Computed properties of Au5Cd (P-62m)

Au5Cd was modelled from Au5Ag (P-62m) by replacing Ag by Cd.

We optimised the atoms and lattice with plane-wave r2SCAN in our DFT code, keeping the symmetry. For comparison we relaxed it with PBEsol (our DFT code).

Computing times, on virtual CPUs of a shared AMD EPYC server
Method | k-points | One run
r2SCAN (our DFT code) | 9×9×9 | 66 s on 1 CPU
PBEsol (our DFT code) | 9×9×9 | 44 s on 1 CPU
TM (VASP) | 9×9×9 | not given
r2SCAN+SOC (our DFT code) | 9×9×9 | 97 s on 2 CPUs
HSE06 (our DFT code) | 7×7×7 | 54 s on 6 CPUs
HSEsol (our DFT code) | 7×7×7 | 46 s on 6 CPUs
One run is the wall time to compute the 6-atom cell from scratch, at fixed geometry with those k-points, plus any analysis of its bands, orbitals and charges, which differs between methods.

The plasma energy is the unscreened one, from the bands' slopes on the Fermi surface, which was sampled on a fine grid of its own, and not on the k-mesh. It is not the plasmon's energy, which is shifted by transitions between bands. Among metals that have been measured, Drude fits to optical data mostly come within 10% of such values for simple and noble metals. They are up to about 40% lower for transition metals and their compounds, and lower still for strongly correlated ones. The mean over directions is a root mean square. Spin-orbit coupling can matter with Au: in tests on metals with 5d elements, it lowered the plasma energy by 5% typically and 17% at most. The resistivity is only the part that phonons cause in a perfect, ordered crystal, by the Boltzmann equation with harmonic phonons and no thermal expansion. In tests, half of 74 compounds measured 1.1 to 2 times r2SCAN's value, or 1.2 to 2.1 times PBEsol's, in part from their defects. A quarter measured more, carbides often several times as much, and a few about a third less than was computed. Spin-orbit coupling is left out, and can matter with Au: in tests with Ta, W, Re, Ir and Pt, leaving it out put the resistivity 4 to 36% low. The mean over directions is the inverse of the mean conductivity, and is near a polycrystal's value.

data_Au5Cd
_symmetry_space_group_name_H-M 'P-62m'
_symmetry_Int_Tables_number 189
_cell_length_a 5.075
_cell_length_b 5.075
_cell_length_c 4.804
_cell_angle_alpha 90
_cell_angle_beta 90
_cell_angle_gamma 120
loop_
_atom_site_label
_atom_site_fract_x
_atom_site_fract_y
_atom_site_fract_z
Cd1 0 0 0
Au1 0.3333 0.6667 0
Au2 0 0.6653 0.5

Formation energy (eV/atom): r2SCAN gives −0.102, PBEsol gives −0.092
Volume per atom (Å³): r2SCAN gives 17.86, PBEsol gives 17.33
Resistivity from phonons at 300 K (mean over directions), in μΩ cm: r2SCAN gives 5.48, PBEsol gives 4.45
Drude plasma energy (mean over directions), in eV: r2SCAN gives 8.33, PBEsol gives 8.18

It has no band gap in r2SCAN. It has none in HSE06 or HSEsol either.

At 0 K, r2SCAN finds no imaginary vibration in a supercell of 72 atoms.